Relaxed structures: AuSbO2

In AuSbO2, every Sb atom was replaced by P, Sc, V or As. Each began in the structure of AuSbO2, and the atoms and the lattice relaxed within its symmetry.

AuSbO2 (R-3m), unstable to distortion according to a learned potential, relaxed in PBE (VASP):
{"group": "R-3m", "cell": {"a": 3.651, "c": 18.436}, "sites": [["Au", "3a", 0, 0, 0], ["O", "6c", 0, 0, 0.1105], ["Sb", "3b", 0, 0, 0.5]]}

AuPO2 (R-3m), unstable to distortion according to a learned potential, relaxed in PBE (VASP):
{"group": "R-3m", "cell": {"a": 3.132, "c": 18.974}, "sites": [["Au", "3a", 0, 0, 0], ["O", "6c", 0, 0, 0.1104], ["P", "3b", 0, 0, 0.5]]}

AuScO2 (R-3m), relaxed in PBE (VASP) (doubtful):
{"group": "R-3m", "cell": {"a": 3.271, "c": 18.363}, "sites": [["Au", "3a", 0, 0, 0], ["O", "6c", 0, 0, 0.1121], ["Sc", "3b", 0, 0, 0.5]]}

AuVO2 (R-3m), spin-polarized, unstable to distortion according to a learned potential, relaxed in PBE (VASP) (doubtful):
{"group": "R-3m", "cell": {"a": 2.834, "c": 26.713}, "sites": [["Au", "3a", 0, 0, 0], ["O", "6c", 0, 0, 0.1279], ["V", "3b", 0, 0, 0.5]]}

AuAsO2 (R-3m), unstable to distortion according to a learned potential, relaxed in PBE (VASP):
{"group": "R-3m", "cell": {"a": 3.298, "c": 18.903}, "sites": [["As", "3b", 0, 0, 0.5], ["Au", "3a", 0, 0, 0], ["O", "6c", 0, 0, 0.1092]]}

AuAsO2 (R-3m), held on the lattice of AuSbO2, relaxed in PBE (VASP):
{"group": "R-3m", "cell": {"a": 3.651, "c": 18.436}, "sites": [["As", "3b", 0, 0, 0.5], ["Au", "3a", 0, 0, 0], ["O", "6c", 0, 0, 0.1131]]}
